Relaxed structures: MoSi5C6

In MoSi5C6, one Si atom in 20 (site 4 of 5) was replaced by Ga or Sb. All runs used one cell of 48 atoms, in which the atoms and the lattice relaxed.

MoSi5C6 (P3m1), relaxed in r2SCAN+SOC:
{"group": "P3m1", "cell": {"a": 3.089, "c": 15.616}, "sites": [["C", "1a", 0, 0, 0.3832], ["C", "1a", 0, 0, 0.8665], ["C", "1b", "1/3", "2/3", 0.0277], ["C", "1b", "1/3", "2/3", 0.7057], ["C", "1c", "2/3", "1/3", 0.2226], ["C", "1c", "2/3", "1/3", 0.5448], ["Mo", "1b", "1/3", "2/3", 0.1632], ["Si", "1a", 0, 0, 0.5052], ["Si", "1a", 0, 0, 0.9891], ["Si", "1b", "1/3", "2/3", 0.8276], ["Si", "1c", "2/3", "1/3", 0.3441], ["Si", "1c", "2/3", "1/3", 0.6665]]}

MoSi5C6 (P3m1), relaxed in HSE06:
{"group": "P3m1", "cell": {"a": 3.082, "c": 15.568}, "sites": [["C", "1a", 0, 0, 0.1333], ["C", "1a", 0, 0, 0.6171], ["C", "1b", "1/3", "2/3", 0.2942], ["C", "1b", "1/3", "2/3", 0.9716], ["C", "1c", "2/3", "1/3", 0.4554], ["C", "1c", "2/3", "1/3", 0.7784], ["Mo", "1b", "1/3", "2/3", 0.8367], ["Si", "1a", 0, 0, 0.0105], ["Si", "1a", 0, 0, 0.4949], ["Si", "1b", "1/3", "2/3", 0.1721], ["Si", "1c", "2/3", "1/3", 0.3334], ["Si", "1c", "2/3", "1/3", 0.6561]]}

Ga substituting for Si (site 4 of 5) in MoSi5C6 (P3m1), 1 in 20, relaxed in r2SCAN:
{"group": "P3m1", "cell": {"a": 6.202, "c": 15.624}, "sites": [["C", "1a", 0, 0, 0.1332], ["C", "1a", 0, 0, 0.6251], ["C", "1b", "1/3", "2/3", 0.4557], ["C", "1b", "1/3", "2/3", 0.7773], ["C", "1c", "2/3", "1/3", 0.2914], ["C", "1c", "2/3", "1/3", 0.9721], ["C", "3d", 0.0006, 0.5003, 0.1327], ["C", "3d", 0.1666, 0.3333, 0.9715], ["C", "3d", 0.1667, 0.3334, 0.294], ["C", "3d", 0.3347, 0.1674, 0.7798], ["C", "3d", 0.3472, 0.1736, 0.4532], ["C", "3d", 0.5003, 0.0007, 0.6174], ["Ga", "1a", 0, 0, 0.4938], ["Mo", "1c", "2/3", "1/3", 0.8382], ["Mo", "3d", 0.1676, 0.3351, 0.8372], ["Si", "1a", 0, 0, 0.0115], ["Si", "1b", "1/3", "2/3", 0.3341], ["Si", "1b", "1/3", "2/3", 0.6535], ["Si", "1c", "2/3", "1/3", 0.1722], ["Si", "3d", 0.0006, 0.5003, 0.0115], ["Si", "3d", 0.1668, 0.3335, 0.1733], ["Si", "3d", 0.3325, 0.1663, 0.6552], ["Si", "3d", 0.3358, 0.1679, 0.3339], ["Si", "3d", 0.5022, 0.0043, 0.4926]]}

Ga substituting for Si (site 4 of 5) in MoSi5C6 (P3m1), 1 in 20, relaxed in PBEsol:
{"group": "P3m1", "cell": {"a": 6.19, "c": 15.615}, "sites": [["C", "1a", 0, 0, 0.1329], ["C", "1a", 0, 0, 0.6249], ["C", "1b", "1/3", "2/3", 0.4559], ["C", "1b", "1/3", "2/3", 0.7774], ["C", "1c", "2/3", "1/3", 0.2912], ["C", "1c", "2/3", "1/3", 0.9716], ["C", "3d", 0.0006, 0.5003, 0.1325], ["C", "3d", 0.1666, 0.3332, 0.9709], ["C", "3d", 0.1667, 0.3334, 0.294], ["C", "3d", 0.3344, 0.1672, 0.7799], ["C", "3d", 0.3469, 0.1735, 0.4532], ["C", "3d", 0.5003, 0.0007, 0.6174], ["Ga", "1a", 0, 0, 0.4944], ["Mo", "1c", "2/3", "1/3", 0.8386], ["Mo", "3d", 0.1677, 0.3354, 0.8376], ["Si", "1a", 0, 0, 0.0112], ["Si", "1b", "1/3", "2/3", 0.3341], ["Si", "1b", "1/3", "2/3", 0.654], ["Si", "1c", "2/3", "1/3", 0.1718], ["Si", "3d", 0.0007, 0.5003, 0.0111], ["Si", "3d", 0.1668, 0.3336, 0.173], ["Si", "3d", 0.3328, 0.1664, 0.6557], ["Si", "3d", 0.3358, 0.1679, 0.3338], ["Si", "3d", 0.5019, 0.0038, 0.4932]]}

Ga substituting for Si (site 4 of 5) in MoSi5C6 (P3m1), 1 in 20, relaxed in r2SCAN+SOC:
{"group": "P3m1", "cell": {"a": 6.202, "c": 15.626}, "sites": [["C", "1a", 0, 0, 0.1332], ["C", "1a", 0, 0, 0.625], ["C", "1b", "1/3", "2/3", 0.4557], ["C", "1b", "1/3", "2/3", 0.7772], ["C", "1c", "2/3", "1/3", 0.2914], ["C", "1c", "2/3", "1/3", 0.9722], ["C", "3d", 0.0006, 0.5003, 0.1327], ["C", "3d", 0.1666, 0.3333, 0.9715], ["C", "3d", 0.1667, 0.3334, 0.294], ["C", "3d", 0.3347, 0.1674, 0.7797], ["C", "3d", 0.3472, 0.1736, 0.4532], ["C", "3d", 0.5004, 0.0007, 0.6173], ["Ga", "1a", 0, 0, 0.4938], ["Mo", "1c", "2/3", "1/3", 0.8382], ["Mo", "3d", 0.1676, 0.3352, 0.8372], ["Si", "1a", 0, 0, 0.0116], ["Si", "1b", "1/3", "2/3", 0.3341], ["Si", "1b", "1/3", "2/3", 0.6535], ["Si", "1c", "2/3", "1/3", 0.1722], ["Si", "3d", 0.0006, 0.5003, 0.0115], ["Si", "3d", 0.1668, 0.3335, 0.1733], ["Si", "3d", 0.3325, 0.1663, 0.6552], ["Si", "3d", 0.3358, 0.1679, 0.3339], ["Si", "3d", 0.5021, 0.0043, 0.4926]]}

Ga substituting for Si (site 4 of 5) in MoSi5C6 (P3m1), 1 in 20, relaxed in HSE06:
{"group": "P3m1", "cell": {"a": 6.19, "c": 15.574}, "sites": [["C", "1a", 0, 0, 0.1329], ["C", "1a", 0, 0, 0.6258], ["C", "1b", "1/3", "2/3", 0.4561], ["C", "1b", "1/3", "2/3", 0.7778], ["C", "1c", "2/3", "1/3", 0.2913], ["C", "1c", "2/3", "1/3", 0.9713], ["C", "3d", 0.0006, 0.5003, 0.1324], ["C", "3d", 0.1666, 0.3332, 0.9707], ["C", "3d", 0.1667, 0.3334, 0.294], ["C", "3d", 0.3343, 0.1671, 0.7812], ["C", "3d", 0.3471, 0.1736, 0.4534], ["C", "3d", 0.5004, 0.0009, 0.6178], ["Ga", "1a", 0, 0, 0.4937], ["Mo", "1c", "2/3", "1/3", 0.838], ["Mo", "3d", 0.168, 0.336, 0.8372], ["Si", "1a", 0, 0, 0.0113], ["Si", "1b", "1/3", "2/3", 0.3341], ["Si", "1b", "1/3", "2/3", 0.6532], ["Si", "1c", "2/3", "1/3", 0.172], ["Si", "3d", 0.0008, 0.5004, 0.0112], ["Si", "3d", 0.1668, 0.3335, 0.1731], ["Si", "3d", 0.3326, 0.1663, 0.6551], ["Si", "3d", 0.3359, 0.168, 0.3339], ["Si", "3d", 0.5023, 0.0047, 0.4925]]}

Sb substituting for Si (site 4 of 5) in MoSi5C6 (P3m1), 1 in 20, relaxed in r2SCAN:
{"group": "P3m1", "cell": {"a": 6.209, "c": 15.745}, "sites": [["C", "1a", 0, 0, 0.1338], ["C", "1a", 0, 0, 0.6278], ["C", "1b", "1/3", "2/3", 0.4549], ["C", "1b", "1/3", "2/3", 0.7755], ["C", "1c", "2/3", "1/3", 0.2903], ["C", "1c", "2/3", "1/3", 0.9747], ["C", "3d", 0.0006, 0.5003, 0.1334], ["C", "3d", 0.1667, 0.3335, 0.9737], ["C", "3d", 0.1668, 0.3337, 0.2936], ["C", "3d", 0.3365, 0.1682, 0.7793], ["C", "3d", 0.3571, 0.1786, 0.4502], ["C", "3d", 0.5004, 0.0008, 0.6161], ["Mo", "1c", "2/3", "1/3", 0.8397], ["Mo", "3d", 0.1679, 0.3358, 0.8378], ["Sb", "1a", 0, 0, 0.4964], ["Si", "1a", 0, 0, 0.0103], ["Si", "1b", "1/3", "2/3", 0.3324], ["Si", "1b", "1/3", "2/3", 0.6573], ["Si", "1c", "2/3", "1/3", 0.169], ["Si", "3d", 0.001, 0.5005, 0.0103], ["Si", "3d", 0.1669, 0.3337, 0.1706], ["Si", "3d", 0.3367, 0.1683, 0.3288], ["Si", "3d", 0.3399, 0.1699, 0.6615], ["Si", "3d", 0.5001, 0.0001, 0.4957]]}

Sb substituting for Si (site 4 of 5) in MoSi5C6 (P3m1), 1 in 20, relaxed in PBEsol:
{"group": "P3m1", "cell": {"a": 6.197, "c": 15.728}, "sites": [["C", "1a", 0, 0, 0.1334], ["C", "1a", 0, 0, 0.6282], ["C", "1b", "1/3", "2/3", 0.4548], ["C", "1b", "1/3", "2/3", 0.7763], ["C", "1c", "2/3", "1/3", 0.2899], ["C", "1c", "2/3", "1/3", 0.9741], ["C", "3d", 0.0007, 0.5004, 0.133], ["C", "3d", 0.1667, 0.3334, 0.973], ["C", "3d", 0.1669, 0.3338, 0.2933], ["C", "3d", 0.336, 0.168, 0.7799], ["C", "3d", 0.3574, 0.1787, 0.45], ["C", "3d", 0.5004, 0.0007, 0.6163], ["Mo", "1c", "2/3", "1/3", 0.8402], ["Mo", "3d", 0.1678, 0.3357, 0.8385], ["Sb", "1a", 0, 0, 0.4966], ["Si", "1a", 0, 0, 0.0102], ["Si", "1b", "1/3", "2/3", 0.3324], ["Si", "1b", "1/3", "2/3", 0.6576], ["Si", "1c", "2/3", "1/3", 0.1687], ["Si", "3d", 0.0002, 0.5001, 0.4958], ["Si", "3d", 0.0009, 0.5005, 0.0101], ["Si", "3d", 0.1669, 0.3338, 0.1706], ["Si", "3d", 0.3366, 0.1683, 0.3287], ["Si", "3d", 0.3401, 0.17, 0.6617]]}

Sb substituting for Si (site 4 of 5) in MoSi5C6 (P3m1), 1 in 20, relaxed in r2SCAN+SOC:
{"group": "P3m1", "cell": {"a": 6.208, "c": 15.747}, "sites": [["C", "1a", 0, 0, 0.1338], ["C", "1a", 0, 0, 0.6278], ["C", "1b", "1/3", "2/3", 0.4549], ["C", "1b", "1/3", "2/3", 0.7754], ["C", "1c", "2/3", "1/3", 0.2903], ["C", "1c", "2/3", "1/3", 0.9747], ["C", "3d", 0.0006, 0.5003, 0.1334], ["C", "3d", 0.1667, 0.3334, 0.9737], ["C", "3d", 0.1668, 0.3337, 0.2936], ["C", "3d", 0.3364, 0.1682, 0.7792], ["C", "3d", 0.3571, 0.1786, 0.4502], ["C", "3d", 0.5004, 0.0008, 0.6161], ["Mo", "1c", "2/3", "1/3", 0.8398], ["Mo", "3d", 0.1679, 0.3359, 0.8378], ["Sb", "1a", 0, 0, 0.4964], ["Si", "1a", 0, 0, 0.0103], ["Si", "1b", "1/3", "2/3", 0.3324], ["Si", "1b", "1/3", "2/3", 0.6573], ["Si", "1c", "2/3", "1/3", 0.169], ["Si", "3d", 0.001, 0.5005, 0.0103], ["Si", "3d", 0.1669, 0.3337, 0.1707], ["Si", "3d", 0.3367, 0.1683, 0.3289], ["Si", "3d", 0.3399, 0.1699, 0.6615], ["Si", "3d", 0.5001, 0.0001, 0.4957]]}

Sb substituting for Si (site 4 of 5) in MoSi5C6 (P3m1), 1 in 20, relaxed in HSE06:
{"group": "P3m1", "cell": {"a": 6.191, "c": 15.697}, "sites": [["C", "1a", 0, 0, 0.1335], ["C", "1a", 0, 0, 0.628], ["C", "1b", "1/3", "2/3", 0.4552], ["C", "1b", "1/3", "2/3", 0.7736], ["C", "1c", "2/3", "1/3", 0.2902], ["C", "1c", "2/3", "1/3", 0.9748], ["C", "3d", 0.0006, 0.5003, 0.1332], ["C", "3d", 0.1669, 0.3337, 0.2935], ["C", "3d", 0.167, 0.334, 0.973], ["C", "3d", 0.3401, 0.1701, 0.7808], ["C", "3d", 0.3563, 0.1781, 0.4503], ["C", "3d", 0.5007, 0.0015, 0.6163], ["Mo", "1c", "2/3", "1/3", 0.8411], ["Mo", "3d", 0.169, 0.338, 0.8375], ["Sb", "1a", 0, 0, 0.4966], ["Si", "1a", 0, 0, 0.0098], ["Si", "1b", "1/3", "2/3", 0.3323], ["Si", "1b", "1/3", "2/3", 0.6561], ["Si", "1c", "2/3", "1/3", 0.1686], ["Si", "3d", 0.0022, 0.5011, 0.0101], ["Si", "3d", 0.1669, 0.3338, 0.1704], ["Si", "3d", 0.3366, 0.1683, 0.3287], ["Si", "3d", 0.3402, 0.1701, 0.6622], ["Si", "3d", 0.5003, 0.0007, 0.4958]]}
